Relaxed structures: InGaAl2O6

One point defect at a time was put into InGaAl2O6: O vacancy (4-fold site); Ga-on-Al antisite (site 2 of 2); Ga vacancy. The perfect cell has 40 atoms. Its lattice was held, and the atoms relaxed.

A neutral O vacancy (4-fold site) in InGaAl2O6 (R3), 40-atom cell, relaxed in PBE (VASP):
39
Lattice="-5.0539 2.9179 -4.5789 0 5.8357 4.5789 5.0539 2.9179 -4.5789" pbc="T T T"
In -0.021 5.829 -7.37
O 0.826 4.489 -5.66
O -1.586 5.802 -5.653
O 0.675 7.225 -5.542
Al 2.553 4.375 -4.787
Al 0.003 8.864 -4.846
Al -2.542 4.374 -4.736
Al 0.025 5.739 -4.476
O -3.112 3.005 -3.465
O 1.915 3.024 -3.502
O -1.034 4.578 -3.499
O 3.985 4.572 -3.492
O 1.608 5.585 -3.496
O 1.363 8.89 -3.481
O -0.93 9.918 -3.51
O -3.41 5.563 -3.439
In -2.089 7.282 -3.035
In -0.051 2.9 -2.699
In 2.526 7.323 -2.727
Ga -2.587 4.431 -1.877
Ga 2.5 4.371 -1.931
Ga -0.028 8.777 -1.851
O 3.318 5.923 -1.051
O 0.922 7.265 -1.062
O 3.315 8.662 -1.055
O 0.797 1.564 -1.03
O -1.608 2.93 -1.047
O 0.773 4.283 -1.04
O -1.732 5.913 -1.008
O -4.088 7.291 -1.026
O -1.747 8.711 -0.986
Al -0.013 5.818 -0.165
Al -2.533 7.302 0.118
Al 0.025 2.931 0.222
Al 2.48 7.296 0.199
O -0.578 4.454 1.109
O 1.478 5.985 1.095
O -0.921 7.005 1.086
Ga 0.101 5.796 2.634
